Relaxed structures: PbTiO3

The crystal structure of PbTiO3 was changed from Pm-3m to P4mm or Pmmm. The composition was held, and the atoms and the lattice relaxed within each structure's symmetry.

PbTiO3 (Pm-3m), started as Pm-3m, unstable to distortion according to a learned potential, relaxed in PBE (VASP):
{"group": "Pm-3m", "cell": {"a": 3.969}, "sites": [["O", "3c", 0, 0.5, 0.5], ["Pb", "1a", 0, 0, 0], ["Ti", "1b", 0.5, 0.5, 0.5]]}

PbTiO3 (Pm-3m), started as Pm-3m, unstable to distortion according to a learned potential, relaxed in LDA+U (SIESTA):
{"group": "Pm-3m", "cell": {"a": 3.916}, "sites": [["O", "3c", 0, 0.5, 0.5], ["Pb", "1a", 0, 0, 0], ["Ti", "1b", 0.5, 0.5, 0.5]]}

PbTiO3 (P4mm), relaxed in revPBE (GPAW):
{"group": "P4mm", "cell": {"a": 3.86, "c": 4.935}, "sites": [["O", "1b", 0.5, 0.5, 0.952], ["O", "2c", 0, 0.5, 0.4847], ["Pb", "1a", 0, 0, 0.1694], ["Ti", "1b", 0.5, 0.5, 0.5995]]}
